Relaxed structures: YbPdCu4

In YbPdCu4, one Cu atom in 16 was replaced by Co, Ni or Pt. All runs used one cell of 24 atoms, in which the atoms and the lattice relaxed.

YbPdCu4 (F-43m), relaxed in r2SCAN:
{"group": "F-43m", "cell": {"a": 6.99}, "sites": [["Cu", "16e", 0.1242, 0.1242, 0.6242], ["Pd", "4c", 0.25, 0.25, 0.25], ["Yb", "4a", 0, 0, 0]]}

YbPdCu4 (F-43m), relaxed in PBEsol:
{"group": "F-43m", "cell": {"a": 6.944}, "sites": [["Cu", "16e", 0.1242, 0.1242, 0.6242], ["Pd", "4c", 0.25, 0.25, 0.25], ["Yb", "4a", 0, 0, 0]]}

YbPdCu4 (F-43m), relaxed in r2SCAN+rVV10:
{"group": "F-43m", "cell": {"a": 6.953}, "sites": [["Cu", "16e", 0.1242, 0.1242, 0.6242], ["Pd", "4c", 0.25, 0.25, 0.25], ["Yb", "4a", 0, 0, 0]]}

YbPdCu4 (F-43m), relaxed in HSE06:
{"group": "F-43m", "cell": {"a": 7.119}, "sites": [["Cu", "16e", 0.1242, 0.1242, 0.6242], ["Pd", "4c", 0.25, 0.25, 0.25], ["Yb", "4a", 0, 0, 0]]}

Ni substituting for Cu in YbPdCu4 (F-43m), 1 in 16, relaxed in r2SCAN:
{"group": "R3m", "cell": {"a": 9.862, "c": 12.09}, "sites": [["Cu", "9b", 0.0001, 0.5001, 0.3757], ["Cu", "9b", 0.0826, 0.1653, 0.5402], ["Cu", "9b", 0.1677, 0.0838, 0.2091], ["Cu", "18c", 0.0009, 0.2503, 0.8746], ["Ni", "3a", 0, 0, 0.3748], ["Pd", "3a", 0, 0, 0.7502], ["Pd", "9b", 0.1668, 0.3335, 0.0836], ["Yb", "3a", 0, 0, 0.0012], ["Yb", "9b", 0.0023, 0.5011, 0.0001]]}

Ni substituting for Cu in YbPdCu4 (F-43m), 1 in 16, relaxed in PBEsol:
{"group": "R3m", "cell": {"a": 9.798, "c": 12.013}, "sites": [["Cu", "9b", 0.0001, 0.5001, 0.3757], ["Cu", "9b", 0.0827, 0.1653, 0.5403], ["Cu", "9b", 0.1676, 0.0838, 0.209], ["Cu", "18c", 0.0008, 0.2503, 0.8747], ["Ni", "3a", 0, 0, 0.3749], ["Pd", "3a", 0, 0, 0.7501], ["Pd", "9b", 0.1669, 0.3338, 0.0835], ["Yb", "3a", 0, 0, 0.0011], ["Yb", "9b", 0.0023, 0.5011, 0.0001]]}

Ni substituting for Cu in YbPdCu4 (F-43m), 1 in 16, relaxed in r2SCAN+rVV10:
{"group": "R3m", "cell": {"a": 9.81, "c": 12.027}, "sites": [["Cu", "9b", 0.0001, 0.5001, 0.3757], ["Cu", "9b", 0.0826, 0.1653, 0.5403], ["Cu", "9b", 0.1677, 0.0838, 0.2091], ["Cu", "18c", 0.0008, 0.2503, 0.8746], ["Ni", "3a", 0, 0, 0.3749], ["Pd", "3a", 0, 0, 0.7501], ["Pd", "9b", 0.1667, 0.3335, 0.0836], ["Yb", "3a", 0, 0, 0.0011], ["Yb", "9b", 0.0022, 0.5011, 0.0001]]}

Ni substituting for Cu in YbPdCu4 (F-43m), 1 in 16, relaxed in HSE06:
{"group": "R3m", "cell": {"a": 10.036, "c": 12.301}, "sites": [["Cu", "9b", 0.0003, 0.5001, 0.3757], ["Cu", "9b", 0.0825, 0.1651, 0.5396], ["Cu", "9b", 0.1677, 0.0838, 0.2095], ["Cu", "18c", 0.0009, 0.2502, 0.8746], ["Ni", "3a", 0, 0, 0.3744], ["Pd", "3a", 0, 0, 0.7506], ["Pd", "9b", 0.0001, 0.5001, 0.7504], ["Yb", "3a", 0, 0, 0.0015], ["Yb", "9b", 0.0031, 0.5015, 0.0001]]}

Pt substituting for Cu in YbPdCu4 (F-43m), 1 in 16, relaxed in r2SCAN:
{"group": "R3m", "cell": {"a": 9.904, "c": 12.229}, "sites": [["Cu", "9b", 0.0835, 0.167, 0.5461], ["Cu", "9b", 0.1668, 0.3335, 0.7086], ["Cu", "9b", 0.1693, 0.0847, 0.2033], ["Cu", "18c", 0.0008, 0.2503, 0.874], ["Pd", "3a", 0, 0, 0.7497], ["Pd", "9b", 0.0102, 0.5051, 0.752], ["Pt", "3a", 0, 0, 0.3753], ["Yb", "3a", 0, 0, 0.9979], ["Yb", "9b", 0.0033, 0.5016, 0.0011]]}

Pt substituting for Cu in YbPdCu4 (F-43m), 1 in 16, relaxed in PBEsol:
{"group": "R3m", "cell": {"a": 9.837, "c": 12.149}, "sites": [["Cu", "9b", 0.0836, 0.1671, 0.5461], ["Cu", "9b", 0.1668, 0.3336, 0.7086], ["Cu", "9b", 0.1692, 0.0846, 0.2035], ["Cu", "18c", 0.0007, 0.2502, 0.8741], ["Pd", "3a", 0, 0, 0.75], ["Pd", "9b", 0.0084, 0.5042, 0.7516], ["Pt", "3a", 0, 0, 0.3753], ["Yb", "3a", 0, 0, 0.9981], ["Yb", "9b", 0.003, 0.5015, 0.0009]]}

Pt substituting for Cu in YbPdCu4 (F-43m), 1 in 16, relaxed in r2SCAN+rVV10:
{"group": "R3m", "cell": {"a": 9.852, "c": 12.165}, "sites": [["Cu", "9b", 0.0835, 0.1671, 0.5462], ["Cu", "9b", 0.1668, 0.3335, 0.7086], ["Cu", "9b", 0.1693, 0.0847, 0.2033], ["Cu", "18c", 0.0008, 0.2503, 0.874], ["Pd", "3a", 0, 0, 0.7499], ["Pd", "9b", 0.0095, 0.5048, 0.7518], ["Pt", "3a", 0, 0, 0.3753], ["Yb", "3a", 0, 0, 0.9979], ["Yb", "9b", 0.0029, 0.5014, 0.001]]}

Pt substituting for Cu in YbPdCu4 (F-43m), 1 in 16, relaxed in HSE06:
{"group": "R3m", "cell": {"a": 10.074, "c": 12.427}, "sites": [["Cu", "9b", 0.0834, 0.1668, 0.545], ["Cu", "9b", 0.1669, 0.3338, 0.7086], ["Cu", "9b", 0.1691, 0.0846, 0.2042], ["Cu", "18c", 0.0008, 0.2501, 0.8739], ["Pd", "3a", 0, 0, 0.7497], ["Pd", "9b", 0.0088, 0.5044, 0.7524], ["Pt", "3a", 0, 0, 0.3749], ["Yb", "3a", 0, 0, 0.9985], ["Yb", "9b", 0.004, 0.502, 0.001]]}
